Relaxed structures: HfSnS2Te2

One point defect at a time was put into HfSnS2Te2: Sn vacancy; Sn-on-Te antisite; H interstitial. The perfect cell has 24 atoms. Its lattice was held, and the atoms relaxed.

HfSnS2Te2 (P-3m1), relaxed in rVV10:
{"group": "P-3m1", "cell": {"a": 3.871, "c": 12.515}, "sites": [["Hf", "1b", 0, 0, 0.5], ["S", "2d", "1/3", "2/3", 0.1167], ["Sn", "1a", 0, 0, 0], ["Te", "2d", "1/3", "2/3", 0.6474]]}

A neutral Sn vacancy in HfSnS2Te2 (P-3m1), 24-atom cell, relaxed in rVV10:
23
Lattice="7.7421 0 0 -3.871 6.7048 0 0 0 12.5149" pbc="T T T"
Sn 1.685 2.828 0.2
S 2.546 5.146 0.926
S 3.851 1.86 1.399
S -1.922 5.697 1.382
S -0.151 2.139 1.673
Te 1.902 1.202 4.405
Te 5.766 1.193 4.407
Te -0.027 4.597 4.38
Te 3.842 4.574 4.374
Hf -0.034 0.087 6.243
Hf 1.897 3.448 6.215
Hf -1.958 3.458 6.201
Hf 3.836 0.121 6.276
Te -0.043 2.338 8.057
Te 3.848 2.363 8.057
Te -1.979 5.676 8.097
Te 1.905 5.666 8.094
S 1.921 1.267 10.821
S 5.723 0.958 10.867
S -0.115 4.253 11.089
Sn -0.172 6.673 12.038
S 4.33 5.293 12.409
Sn 5.851 2.832 12.509

A neutral Sn vacancy in HfSnS2Te2 (P-3m1), 24-atom cell, relaxed in r2SCAN+D3(BJ):
23
Lattice="7.6016 0 0 -3.8008 6.5832 0 0 0 12.6574" pbc="T T T"
Sn 1.634 2.77 0.208
S 2.576 4.968 0.92
S -1.927 5.74 1.318
S 3.776 1.741 1.353
S -0.19 2.212 1.68
Te 1.879 1.196 4.497
Te 5.67 1.191 4.503
Te -0.014 4.525 4.485
Te 3.786 4.505 4.476
Hf -0.022 0.1 6.317
Hf 3.78 0.13 6.344
Hf -1.912 3.408 6.286
Hf 1.87 3.402 6.294
Te -0.03 2.311 8.112
Te 3.79 2.328 8.114
Te -1.932 5.592 8.149
Te 1.883 5.576 8.141
S 5.591 0.877 11.042
S 1.857 1.31 10.963
S -0.154 4.175 11.296
Sn -0.25 6.56 12.141
Sn 5.721 2.69 12.638
S 4.352 5.022 12.552

A neutral Sn-on-Te antisite in HfSnS2Te2 (P-3m1), 24-atom cell, relaxed in rVV10:
{"group": "P3m1", "cell": {"a": 7.742, "c": 12.515}, "sites": [["Hf", "1c", "2/3", "1/3", 0.4994], ["Hf", "3d", 0.1713, 0.3426, 0.4997], ["S", "1a", 0, 0, 0.8897], ["S", "1b", "1/3", "2/3", 0.1248], ["S", "3d", 0.0077, 0.5038, 0.8871], ["S", "3d", 0.3133, 0.1567, 0.1366], ["Sn", "1a", 0, 0, 0.2706], ["Sn", "1c", "2/3", "1/3", 0.9979], ["Sn", "3d", 0.1678, 0.3355, 0.006], ["Te", "1b", "1/3", "2/3", 0.6475], ["Te", "3d", 0.0005, 0.5002, 0.351], ["Te", "3d", 0.3287, 0.1643, 0.643]]}

A neutral H interstitial in HfSnS2Te2 (P-3m1), 24-atom cell, relaxed in rVV10:
25
Lattice="7.7421 0 0 -3.871 6.7048 0 0 0 12.5149" pbc="T T T"
S 4.023 2.25 1.41
S -1.886 5.616 1.414
S 2.025 5.712 1.41
S -0.002 2.234 1.488
H -0.965 1.678 2.311
Te 1.938 1.121 4.399
Te 0.004 4.471 4.399
Te 3.875 4.472 4.399
Te 5.781 1.102 4.464
Hf 1.939 3.354 6.247
Hf -1.932 3.368 6.258
Hf -3.856 6.7 6.258
Hf -0.018 6.695 6.266
Te 0.009 2.24 8.093
Te 3.876 2.235 8.093
Te -1.934 5.588 8.094
Te 1.938 5.592 8.093
S 4.001 4.545 10.917
S 2.007 1.058 10.992
S 5.887 1.164 10.994
S -0.016 4.561 10.992
Sn 2.125 3.462 12.33
Sn 0.08 0.019 12.428
Sn -1.879 3.412 12.428
Sn 3.948 0.044 12.49

A neutral H interstitial in HfSnS2Te2 (P-3m1), 24-atom cell, relaxed in r2SCAN+D3(BJ):
25
Lattice="7.6016 0 0 -3.8008 6.5832 0 0 0 12.6574" pbc="T T T"
S 3.944 2.206 1.372
S -1.855 5.512 1.378
S 1.982 5.605 1.372
S -0.016 2.185 1.46
H -0.948 1.647 2.319
Te 1.906 1.104 4.489
Te 5.69 1.091 4.529
Te 0.008 4.39 4.489
Te 3.811 4.395 4.49
Hf -1.894 3.307 6.324
Hf 1.906 3.295 6.316
Hf -3.784 6.581 6.324
Hf -0.002 6.582 6.325
Te 0.013 2.202 8.139
Te 3.81 2.195 8.139
Te -1.894 5.49 8.138
Te 1.906 5.494 8.139
S 3.923 4.459 11.108
S 1.963 1.043 11.184
S 5.781 1.144 11.178
S -0.016 4.471 11.184
Sn 2.08 3.395 12.495
Sn 0.071 0.016 12.581
Sn 3.87 0.04 12.626
Sn -1.851 3.345 12.581
